Relaxed structures: CoIr3Sb4Te4

In CoIr3Sb4Te4, every Te atom was replaced by S or Se. Each began in the structure of CoIr3Sb4Te4, and the atoms and the lattice relaxed within its symmetry.

CoIr3Sb4Te4 (R3), relaxed in BLYP+U (VASP):
{"group": "R3", "cell": {"a": 9.348, "c": 11.445}, "sites": [["Co", "3a", 0, 0, 0.002], ["Ir", "9b", 0.1644, 0.8287, 0.3323], ["Sb", "3a", 0, 0, 0.6265], ["Sb", "9b", 0.0021, 0.7526, 0.1232], ["Te", "3a", 0, 0, 0.3752], ["Te", "9b", 0.0003, 0.2479, 0.8766]]}

CoIr3Sb4Te4 (R3), relaxed in r2SCAN+rVV10 (our DFT code):
{"group": "R3", "cell": {"a": 9.016, "c": 11.057}, "sites": [["Co", "3a", 0, 0, 0.9994], ["Ir", "9b", 0.001, 0.5022, 0.0006], ["Sb", "3a", 0, 0, 0.3734], ["Sb", "9b", 0.0898, 0.6699, 0.5449], ["Te", "3a", 0, 0, 0.6248], ["Te", "9b", 0.0012, 0.2456, 0.122]]}

CoIr3Sb4Te4 (R3), relaxed in MS-PBEl (VASP):
{"group": "R3", "cell": {"a": 8.989, "c": 11.026}, "sites": [["Co", "3a", 0, 0, 0.0006], ["Ir", "9b", 0.0001, 0.5006, 0.0001], ["Sb", "3a", 0, 0, 0.372], ["Sb", "9b", 0.0906, 0.6715, 0.5452], ["Te", "3a", 0, 0, 0.6255], ["Te", "9b", 0.0023, 0.2465, 0.1219]]}

CoIr3Sb4S4 (R3), relaxed in PBEsol (our DFT code):
{"group": "R3", "cell": {"a": 8.433, "c": 10.329}, "sites": [["Co", "3a", 0, 0, 0.0188], ["Ir", "9b", 0.1566, 0.3446, 0.3277], ["S", "3a", 0, 0, 0.6163], ["S", "9b", 0.095, 0.4186, 0.7903], ["Sb", "3a", 0, 0, 0.376], ["Sb", "9b", 0.0006, 0.7569, 0.8783]]}

CoIr3Sb4S4 (R3), relaxed in r2SCAN (our DFT code):
{"group": "R3", "cell": {"a": 8.511, "c": 10.433}, "sites": [["Co", "3a", 0, 0, 0.0151], ["Ir", "9b", 0.1592, 0.3423, 0.329], ["S", "3a", 0, 0, 0.616], ["S", "9b", 0.0943, 0.4169, 0.7911], ["Sb", "3a", 0, 0, 0.3779], ["Sb", "9b", 0.0032, 0.7571, 0.877]]}

CoIr3Sb4S4 (R3), relaxed in BLYP+U (VASP):
{"group": "R3", "cell": {"a": 8.777, "c": 10.748}, "sites": [["Co", "3a", 0, 0, 0.9865], ["Ir", "9b", 0.0068, 0.4942, 0.0037], ["S", "3a", 0, 0, 0.3841], ["S", "9b", 0.0121, 0.2532, 0.8745], ["Sb", "3a", 0, 0, 0.6217], ["Sb", "9b", 0.089, 0.6711, 0.791]]}

CoIr3Sb4S4 (R3), relaxed in r2SCAN+rVV10 (our DFT code):
{"group": "R3", "cell": {"a": 8.481, "c": 10.396}, "sites": [["Co", "3a", 0, 0, 0.0156], ["Ir", "9b", 0.1588, 0.3426, 0.3288], ["S", "3a", 0, 0, 0.6161], ["S", "9b", 0.0946, 0.4173, 0.7909], ["Sb", "3a", 0, 0, 0.3777], ["Sb", "9b", 0.0029, 0.7572, 0.8772]]}

CoIr3Sb4S4 (R3), relaxed in MS-PBEl (VASP):
{"group": "R3", "cell": {"a": 8.475, "c": 10.395}, "sites": [["Co", "3a", 0, 0, 0.0167], ["Ir", "9b", 0.1579, 0.3436, 0.3282], ["S", "3a", 0, 0, 0.6163], ["S", "9b", 0.0933, 0.4163, 0.7914], ["Sb", "3a", 0, 0, 0.3762], ["Sb", "9b", 0.0007, 0.7559, 0.8774]]}

CoIr3Sb4Se4 (R3), relaxed in PBEsol (our DFT code):
{"group": "R3", "cell": {"a": 8.663, "c": 10.613}, "sites": [["Co", "3a", 0, 0, 0.009], ["Ir", "9b", 0.1624, 0.3384, 0.3309], ["Sb", "3a", 0, 0, 0.3747], ["Sb", "9b", 0.0903, 0.6682, 0.5452], ["Se", "3a", 0, 0, 0.6203], ["Se", "9b", 0.0921, 0.4208, 0.7892]]}

CoIr3Sb4Se4 (R3), relaxed in r2SCAN (our DFT code):
{"group": "R3", "cell": {"a": 8.737, "c": 10.708}, "sites": [["Co", "3a", 0, 0, 0.0065], ["Ir", "9b", 0.1641, 0.3368, 0.3318], ["Sb", "3a", 0, 0, 0.3762], ["Sb", "9b", 0.0007, 0.7553, 0.8774], ["Se", "3a", 0, 0, 0.6199], ["Se", "9b", 0.0915, 0.4191, 0.79]]}

CoIr3Sb4Se4 (R3), relaxed in BLYP+U (VASP):
{"group": "R3", "cell": {"a": 9.021, "c": 11.038}, "sites": [["Co", "3a", 0, 0, 0.9946], ["Ir", "9b", 0.0015, 0.4988, 0.001], ["Sb", "3a", 0, 0, 0.6238], ["Sb", "9b", 0.0867, 0.6684, 0.7906], ["Se", "3a", 0, 0, 0.38], ["Se", "9b", 0.0069, 0.2507, 0.8756]]}

CoIr3Sb4Se4 (R3), relaxed in r2SCAN+rVV10 (our DFT code):
{"group": "R3", "cell": {"a": 8.704, "c": 10.668}, "sites": [["Co", "3a", 0, 0, 0.007], ["Ir", "9b", 0.1638, 0.3371, 0.3316], ["Sb", "3a", 0, 0, 0.376], ["Sb", "9b", 0.0004, 0.7555, 0.8776], ["Se", "3a", 0, 0, 0.62], ["Se", "9b", 0.0917, 0.4195, 0.7898]]}

CoIr3Sb4Se4 (R3), relaxed in MS-PBEl (VASP):
{"group": "R3", "cell": {"a": 8.691, "c": 10.655}, "sites": [["Co", "3a", 0, 0, 0.0086], ["Ir", "9b", 0.1627, 0.3383, 0.3309], ["Sb", "3a", 0, 0, 0.3742], ["Sb", "9b", 0.0893, 0.6685, 0.5446], ["Se", "3a", 0, 0, 0.6202], ["Se", "9b", 0.0906, 0.4188, 0.7902]]}

CoIr3Sb4Se4 (R3), held on the lattice of CoIr3Sb4Te4, relaxed in HSE06 (our DFT code):
{"group": "R3", "cell": {"a": 8.996, "c": 11.038}, "sites": [["Co", "3a", 0, 0, 0.0042], ["Ir", "9b", 0.1655, 0.3352, 0.3325], ["Sb", "3a", 0, 0, 0.3772], ["Sb", "9b", 0.003, 0.753, 0.875], ["Se", "3a", 0, 0, 0.6192], ["Se", "9b", 0.088, 0.4139, 0.7923]]}

CoIr3Sb4Se4 (R3), held on the lattice of CoIr3Sb4Te4, relaxed in PBEsol (our DFT code):
{"group": "R3", "cell": {"a": 8.976, "c": 11.005}, "sites": [["Co", "3a", 0, 0, 0.0054], ["Ir", "9b", 0.1646, 0.3363, 0.3322], ["Sb", "3a", 0, 0, 0.3755], ["Sb", "9b", 0.0001, 0.7537, 0.8769], ["Se", "3a", 0, 0, 0.6205], ["Se", "9b", 0.0895, 0.4177, 0.7904]]}

CoIr3Sb4Se4 (R3), held on the lattice of CoIr3Sb4Te4, relaxed in r2SCAN (our DFT code):
{"group": "R3", "cell": {"a": 9.052, "c": 11.1}, "sites": [["Co", "3a", 0, 0, 0.0024], ["Ir", "9b", 0.1665, 0.3341, 0.3332], ["Sb", "3a", 0, 0, 0.3772], ["Sb", "9b", 0.0028, 0.7534, 0.8754], ["Se", "3a", 0, 0, 0.6198], ["Se", "9b", 0.0889, 0.4154, 0.7916]]}

CoIr3Sb4Se4 (R3), held on the lattice of CoIr3Sb4Te4, relaxed in BLYP+U (VASP):
{"group": "R3", "cell": {"a": 9.349, "c": 11.446}, "sites": [["Co", "3a", 0, 0, 0.9984], ["Ir", "9b", 0.1657, 0.8307, 0.333], ["Sb", "3a", 0, 0, 0.6226], ["Sb", "9b", 0.0836, 0.6708, 0.7931], ["Se", "3a", 0, 0, 0.3805], ["Se", "9b", 0.0082, 0.2551, 0.8734]]}

CoIr3Sb4Se4 (R3), held on the lattice of CoIr3Sb4Te4, relaxed in r2SCAN+rVV10 (our DFT code):
{"group": "R3", "cell": {"a": 9.017, "c": 11.057}, "sites": [["Co", "3a", 0, 0, 0.0031], ["Ir", "9b", 0.1662, 0.3345, 0.333], ["Sb", "3a", 0, 0, 0.377], ["Sb", "9b", 0.0023, 0.7535, 0.8757], ["Se", "3a", 0, 0, 0.6199], ["Se", "9b", 0.0892, 0.416, 0.7913]]}

CoIr3Sb4Se4 (R3), held on the lattice of CoIr3Sb4Te4, relaxed in MS-PBEl (VASP):
{"group": "R3", "cell": {"a": 8.989, "c": 11.026}, "sites": [["Co", "3a", 0, 0, 0.0046], ["Ir", "9b", 0.1649, 0.336, 0.3322], ["Sb", "3a", 0, 0, 0.3751], ["Sb", "9b", 0.0003, 0.7521, 0.8759], ["Se", "3a", 0, 0, 0.6203], ["Se", "9b", 0.0871, 0.4147, 0.7919]]}
